Relaxed structures: InGaO3

Superlattices of InGaO3 and ScGaO3 were built with (0001) interfaces. Each has n planes of In and then n of Sc, and n was varied. Each stands free: its atoms and lattice relaxed, so the two kinds of layer share one in-plane lattice. The two pure crystals are given unstrained, in the same structure.

ScInGa2O6 (P-3m1), 1 + 1 superlattice, relaxed in LDA (VASP):
{"group": "P-3m1", "cell": {"a": 3.283, "c": 11.768}, "sites": [["Ga", "2d", "1/3", "2/3", 0.7449], ["In", "1a", 0, 0, 0], ["O", "2c", 0, 0, 0.2568], ["O", "2d", "1/3", "2/3", 0.5813], ["O", "2d", "1/3", "2/3", 0.9104], ["Sc", "1b", 0, 0, 0.5]]}

ScGaO3 (P63/mmc), unstable to distortion according to a learned potential, relaxed in LDA (VASP):
{"group": "P6_3/mmc", "cell": {"a": 3.261, "c": 11.619}, "sites": [["Ga", "2c", "1/3", "2/3", 0.25], ["O", "2b", 0, 0, 0.25], ["O", "4f", "1/3", "2/3", 0.0835], ["Sc", "2a", 0, 0, 0]]}
